Relaxed structures: ZnSiO3

A uniaxial stress strained ZnSiO3 along [1-100]. Positive strain is tensile. The atoms and the rest of the lattice relaxed, so that the only stress is the imposed one.

ZnSiO3 (R-3), relaxed in MS1 (VASP):
{"group": "R-3", "cell": {"a": 4.772, "c": 13.885}, "sites": [["O", "18f", 0.009, 0.6269, 0.9286], ["Si", "6c", 0, 0, 0.3395], ["Zn", "6c", 0, 0, 0.1317]]}

ZnSiO3 (R-3), -0.75% uniaxial strain along [1-100], relaxed in HSE06 (our DFT code):
{"group": "P-1", "cell": {"a": 4.721, "b": 4.721, "c": 5.352, "alpha": 115.91, "beta": 90.59, "gamma": 119.47}, "sites": [["O", "2i", 0.0627, 0.7602, 0.2137], ["O", "2i", 0.3006, 0.8497, 0.7859], ["O", "2i", 0.4557, 0.5166, 0.2154], ["Si", "2i", 0.3389, 0.6794, 0.0181], ["Zn", "2i", 0.1345, 0.2632, 0.3954]]}

ZnSiO3 (R-3), -0.75% uniaxial strain along [1-100], relaxed in PBEsol (our DFT code):
{"group": "P-1", "cell": {"a": 4.735, "b": 4.736, "c": 5.342, "alpha": 116.01, "beta": 90.65, "gamma": 119.47}, "sites": [["O", "2i", 0.0632, 0.7619, 0.2157], ["O", "2i", 0.299, 0.8479, 0.7836], ["O", "2i", 0.4562, 0.5173, 0.2176], ["Si", "2i", 0.3391, 0.6798, 0.0187], ["Zn", "2i", 0.1346, 0.263, 0.3952]]}

ZnSiO3 (R-3), -0.75% uniaxial strain along [1-100], relaxed in r2SCAN (our DFT code):
{"group": "P-1", "cell": {"a": 4.724, "b": 4.725, "c": 5.343, "alpha": 115.99, "beta": 90.58, "gamma": 119.48}, "sites": [["O", "2i", 0.063, 0.7614, 0.2147], ["O", "2i", 0.2997, 0.8489, 0.7848], ["O", "2i", 0.4554, 0.5168, 0.2164], ["Si", "2i", 0.3393, 0.68, 0.0191], ["Zn", "2i", 0.1349, 0.2643, 0.3969]]}

ZnSiO3 (R-3), -0.75% uniaxial strain along [1-100], relaxed in MS1 (VASP):
{"group": "P-1", "cell": {"a": 4.746, "b": 4.753, "c": 5.368, "alpha": 91.24, "beta": 115.33, "gamma": 119.47}, "sites": [["O", "2i", 0.1485, 0.4542, 0.2123], ["O", "2i", 0.2426, 0.3006, 0.784], ["O", "2i", 0.4869, 0.9344, 0.7863], ["Si", "2i", 0.321, 0.662, 0.9821], ["Zn", "2i", 0.2575, 0.1351, 0.3941]]}

ZnSiO3 (R-3), -1.5% uniaxial strain along [1-100], relaxed in HSE06 (our DFT code):
{"group": "P-1", "cell": {"a": 4.697, "b": 4.698, "c": 5.347, "alpha": 115.5, "beta": 91.19, "gamma": 118.94}, "sites": [["O", "2i", 0.0629, 0.7592, 0.2128], ["O", "2i", 0.2998, 0.8518, 0.7864], ["O", "2i", 0.4577, 0.517, 0.2163], ["Si", "2i", 0.3385, 0.6799, 0.0179], ["Zn", "2i", 0.1373, 0.263, 0.3961]]}

ZnSiO3 (R-3), -1.5% uniaxial strain along [1-100], relaxed in PBEsol (our DFT code):
{"group": "P-1", "cell": {"a": 4.711, "b": 4.713, "c": 5.336, "alpha": 115.54, "beta": 91.32, "gamma": 118.94}, "sites": [["O", "2i", 0.0633, 0.7607, 0.2146], ["O", "2i", 0.2981, 0.8502, 0.784], ["O", "2i", 0.4584, 0.5175, 0.2185], ["Si", "2i", 0.3386, 0.6804, 0.0185], ["Zn", "2i", 0.1376, 0.2624, 0.396]]}

ZnSiO3 (R-3), -1.5% uniaxial strain along [1-100], relaxed in r2SCAN (our DFT code):
{"group": "P-1", "cell": {"a": 4.701, "b": 4.702, "c": 5.337, "alpha": 115.58, "beta": 91.17, "gamma": 118.95}, "sites": [["O", "2i", 0.0631, 0.7604, 0.2138], ["O", "2i", 0.2989, 0.851, 0.7853], ["O", "2i", 0.4573, 0.5171, 0.2172], ["Si", "2i", 0.3388, 0.6806, 0.0189], ["Zn", "2i", 0.1377, 0.264, 0.3977]]}

ZnSiO3 (R-3), -2.25% uniaxial strain along [1-100], relaxed in HSE06 (our DFT code):
{"group": "P-1", "cell": {"a": 4.673, "b": 4.677, "c": 5.341, "alpha": 115.03, "beta": 91.84, "gamma": 118.4}, "sites": [["O", "2i", 0.063, 0.7578, 0.2118], ["O", "2i", 0.2989, 0.8544, 0.787], ["O", "2i", 0.4598, 0.5172, 0.2171], ["Si", "2i", 0.3379, 0.6804, 0.0175], ["Zn", "2i", 0.1401, 0.262, 0.3965]]}

ZnSiO3 (R-3), -2.25% uniaxial strain along [1-100], relaxed in PBEsol (our DFT code):
{"group": "P-1", "cell": {"a": 4.687, "b": 4.692, "c": 5.33, "alpha": 115.01, "beta": 92.03, "gamma": 118.4}, "sites": [["O", "2i", 0.0634, 0.7591, 0.2134], ["O", "2i", 0.2973, 0.8532, 0.7847], ["O", "2i", 0.4607, 0.5176, 0.2194], ["Si", "2i", 0.338, 0.6809, 0.0181], ["Zn", "2i", 0.1404, 0.261, 0.3964]]}

ZnSiO3 (R-3), -2.25% uniaxial strain along [1-100], relaxed in r2SCAN (our DFT code):
{"group": "P-1", "cell": {"a": 4.677, "b": 4.68, "c": 5.332, "alpha": 115.15, "beta": 91.76, "gamma": 118.41}, "sites": [["O", "2i", 0.0631, 0.7592, 0.2129], ["O", "2i", 0.2982, 0.8535, 0.7859], ["O", "2i", 0.4591, 0.5172, 0.218], ["Si", "2i", 0.3383, 0.6811, 0.0186], ["Zn", "2i", 0.1402, 0.2633, 0.3984]]}

ZnSiO3 (R-3), -2.25% uniaxial strain along [1-100], relaxed in MS1 (VASP):
{"group": "P-1", "cell": {"a": 4.702, "b": 4.705, "c": 5.369, "alpha": 114.65, "beta": 92.4, "gamma": 118.4}, "sites": [["O", "2i", 0.068, 0.5103, 0.213], ["O", "2i", 0.3001, 0.2453, 0.7829], ["O", "2i", 0.4527, 0.1457, 0.2103], ["Si", "2i", 0.337, 0.6803, 0.0177], ["Zn", "2i", 0.1355, 0.2546, 0.3984]]}

ZnSiO3 (R-3), -2.25% uniaxial strain along [1-100], other dimensions held, relaxed in HSE06 (our DFT code):
{"group": "P-1", "cell": {"a": 4.664, "b": 4.664, "c": 5.326, "alpha": 64.35, "beta": 64.35, "gamma": 61.14}, "sites": [["O", "2i", 0.0633, 0.6999, 0.7856], ["O", "2i", 0.3018, 0.5451, 0.2159], ["O", "2i", 0.4528, 0.0622, 0.7855], ["Si", "2i", 0.3385, 0.3386, 0.9817], ["Zn", "2i", 0.1313, 0.1375, 0.6001]]}

ZnSiO3 (R-3), -2.25% uniaxial strain along [1-100], other dimensions held, relaxed in PBEsol (our DFT code):
{"group": "P-1", "cell": {"a": 4.679, "b": 4.679, "c": 5.315, "alpha": 64.21, "beta": 64.21, "gamma": 61.14}, "sites": [["O", "2i", 0.0638, 0.7012, 0.7835], ["O", "2i", 0.3003, 0.5448, 0.218], ["O", "2i", 0.4532, 0.0625, 0.7833], ["Si", "2i", 0.3387, 0.3388, 0.981], ["Zn", "2i", 0.1311, 0.1374, 0.6004]]}

ZnSiO3 (R-3), -2.25% uniaxial strain along [1-100], other dimensions held, relaxed in r2SCAN (our DFT code):
{"group": "P-1", "cell": {"a": 4.668, "b": 4.668, "c": 5.316, "alpha": 64.28, "beta": 64.28, "gamma": 61.14}, "sites": [["O", "2i", 0.0636, 0.7008, 0.7846], ["O", "2i", 0.3009, 0.5453, 0.2169], ["O", "2i", 0.4525, 0.0626, 0.7845], ["Si", "2i", 0.3388, 0.3389, 0.9807], ["Zn", "2i", 0.1317, 0.1379, 0.5987]]}

ZnSiO3 (R-3), -2.25% uniaxial strain along [1-100], other dimensions held, relaxed in MS1 (VASP):
{"group": "P-1", "cell": {"a": 4.692, "b": 4.692, "c": 5.355, "alpha": 64.34, "beta": 64.34, "gamma": 61.14}, "sites": [["O", "2i", 0.0633, 0.6997, 0.786], ["O", "2i", 0.3021, 0.545, 0.2156], ["O", "2i", 0.4532, 0.0622, 0.7859], ["Si", "2i", 0.3383, 0.3388, 0.9818], ["Zn", "2i", 0.1326, 0.1369, 0.6015]]}
